Monoclinic TiTaNbAl9 from first principles

This crystal was built from TiNb2Al9 (C2/m; itself made from NbAl3 by substitution) by replacing 50% of the Nb by Ta in an ordered pattern.

Method
Structure relaxed by PBEsol in the program VASP. Relaxed separately: the machine-learned potential PET-OMAD-S.

Computing times, on virtual CPUs of a shared server
Method | k-points | One run
PBEsol (VASP) | 9×9×3 | 3.7 min on 2 CPUs
r2SCAN+rVV10 (VASP) | 9×9×3 | 6.9 min on 4 CPUs
PET-OMAD-S | n/a | under 1 s on 1 CPU
One run is the wall time to compute the 12-atom cell from scratch, at fixed geometry with those k-points, plus any analysis of its bands, orbitals and charges, which differs between methods.

The density of states is a broadened average over interpolated bands, and can be 20% or more from the value at the Fermi level itself. The k-mesh alone can make changes of about 3% in the density of states, so its trend here is hardly resolved.

Properties
Property | Method and value
Formation energy (eV/atom) | PBEsol gives −0.390, PET-OMAD-S gives −0.381
Volume per atom (Å³) | PBEsol gives 15.61, PET-OMAD-S gives 15.60
Bulk modulus (GPa) | PET-OMAD-S gives 113
Density of states within 0.4 eV of E_F (states/eV per atom) | PBEsol gives 0.27

It has no band gap in PBEsol, and the states at the Fermi level are mainly Ti d, Ta d and Nb d.

Stability
At 0 K, PET-OMAD-S finds no imaginary vibration in a supercell of 48 atoms.

Structure
The crystal is monoclinic (Cm). Its primitive cell in POSCAR format:
TiTaNbAl9
1.0
4.6842 -1.9096 -0.0023
4.6842 1.9096 -0.0023
-4.6786 0 10.472
Al Ti Ta Nb
9 1 1 1
Direct
0.4971 0.4971 0.6635
0.7488 0.7488 0.916
0.2486 0.2486 0.7495
0.5025 0.5025 0.3359
0.7488 0.7488 0.5831
0.2514 0.2514 0.417
0.5005 0.5005 0.0007
0.7516 0.7516 0.2509
0.2507 0.2507 0.0834
0.0004 0.0004 0.5001
0.9991 0.9991 0.8333
0.0004 0.0004 0.1665